Triclinic ZnCd3As4O14 from first principles

This crystal was derived from Mg2V2O7 (P-1) by replacing V by As, then replacing Mg by Zn, then replacing 75% of the Zn by Cd in an ordered pattern.

VASP relaxed the cell in r2SCAN, with PBE PAW potentials (O, Zn, As, Cd), a 520 eV cutoff, Gaussian smearing of 0.02 eV. That geometry also served for the hybrid HSE06 (VASP).

Computing times, on virtual CPUs of a shared Intel Xeon server
Method | k-points | One run
r2SCAN (VASP) | 5×4×2 | 3.8 min on 8 CPUs
r2SCAN0 (VASP) | 3×3×1 | 5.7 min on 8 CPUs
HSE06 (VASP) | 3×3×1 | 5.1 min on 8 CPUs
One run is the wall time to compute the 22-atom cell from scratch, at fixed geometry with those k-points, plus any analysis of its bands, orbitals and charges, which differs between methods.

An atom moved by 1.3 Å as the cell relaxed, so its bonds may not be those that it was built with.

The crystal is triclinic (P1). Its primitive cell in POSCAR format:
ZnCd3As4O14
1.0
4.8395 0.0655 0.2337
-0.7237 5.5992 -0.2047
-1.9051 -2.7379 10.7661
O Cd Zn As
14 3 1 4
Direct
0.2337 0.3892 0.7895
0.7729 0.6492 0.2373
0.2338 0.059 0.9362
0.7869 0.9114 0.0565
0.2235 0.0522 0.439
0.7796 0.8905 0.5373
0.2625 0.6248 0.5601
0.7102 0.383 0.4427
0.2908 0.6034 0.0632
0.724 0.3819 0.9522
0.1929 0.4147 0.307
0.7649 0.596 0.7069
0.5633 0.0384 0.7385
0.4602 0.0524 0.2216
0.0106 0.2987 0.1063
0.0003 0.6824 0.9021
0.9951 0.2857 0.5959
0.9946 0.688 0.41
0.4257 0.2198 0.861
0.589 0.7852 0.1445
0.3957 0.2301 0.3637
0.5899 0.764 0.6286

Property | r2SCAN | HSE06
Band gap (eV) | 2.52 | 3.72
Formation energy (eV/atom) | −1.454 | n/a
Volume per atom (Å³) | 13.30 | n/a
Harmonic-mean electron mass (m_e) | 0.302 | n/a

In r2SCAN the gap is indirect; the valence edge is mainly O p; the conduction edge is mainly O s, Cd s and As s. r2SCAN0 typically makes a semiconductor's gap 0.7 eV too wide. The hybrid r2SCAN0 in the program VASP disagrees on the band gap, giving 4.81 eV.